Relaxed structures: Ta2MoGa2

In Ta2MoGa2, every Ta atom was replaced by Zr, Nb, Hf or W. Each began in the structure of Ta2MoGa2, and the atoms and the lattice relaxed within its symmetry.

Ta2MoGa2 (P4/mbm), relaxed in PBEsol (GPAW):
{"group": "P4/mbm", "cell": {"a": 6.711, "c": 3.528}, "sites": [["Ga", "4h", 0.1294, 0.3706, 0.5], ["Mo", "2b", 0, 0, 0.5], ["Ta", "4g", 0.1734, 0.6734, 0]]}

Zr2MoGa2 (P4/mbm), relaxed in PBEsol (GPAW):
{"group": "P4/mbm", "cell": {"a": 6.934, "c": 3.678}, "sites": [["Ga", "4h", 0.1274, 0.3726, 0.5], ["Mo", "2b", 0, 0, 0.5], ["Zr", "4g", 0.1777, 0.6777, 0]]}

Nb2MoGa2 (P4/mbm), relaxed in PBEsol (GPAW):
{"group": "P4/mbm", "cell": {"a": 6.736, "c": 3.507}, "sites": [["Ga", "4h", 0.1293, 0.3707, 0.5], ["Mo", "2b", 0, 0, 0.5], ["Nb", "4g", 0.1738, 0.6738, 0]]}

Hf2MoGa2 (P4/mbm), relaxed in PBEsol (GPAW):
{"group": "P4/mbm", "cell": {"a": 6.89, "c": 3.661}, "sites": [["Ga", "4h", 0.1273, 0.3727, 0.5], ["Hf", "4g", 0.1778, 0.6778, 0], ["Mo", "2b", 0, 0, 0.5]]}

W2MoGa2 (P4/mbm), unstable to distortion according to a learned potential, relaxed in PBEsol (GPAW):
{"group": "P4/mbm", "cell": {"a": 6.695, "c": 3.365}, "sites": [["Ga", "4h", 0.1322, 0.3678, 0.5], ["Mo", "2b", 0, 0, 0.5], ["W", "4g", 0.1681, 0.6681, 0]]}

W2MoGa2 (P4/mbm), held on the lattice of Ta2MoGa2, relaxed in r2SCAN (VASP):
{"group": "P4/mbm", "cell": {"a": 6.727, "c": 3.532}, "sites": [["Ga", "4h", 0.1319, 0.3681, 0.5], ["Mo", "2b", 0, 0, 0.5], ["W", "4g", 0.1686, 0.6686, 0]]}

W2MoGa2 (P4/mbm), held on the lattice of Ta2MoGa2, relaxed in PBEsol (GPAW):
{"group": "P4/mbm", "cell": {"a": 6.711, "c": 3.528}, "sites": [["Ga", "4h", 0.1335, 0.3665, 0.5], ["Mo", "2b", 0, 0, 0.5], ["W", "4g", 0.1671, 0.6671, 0]]}
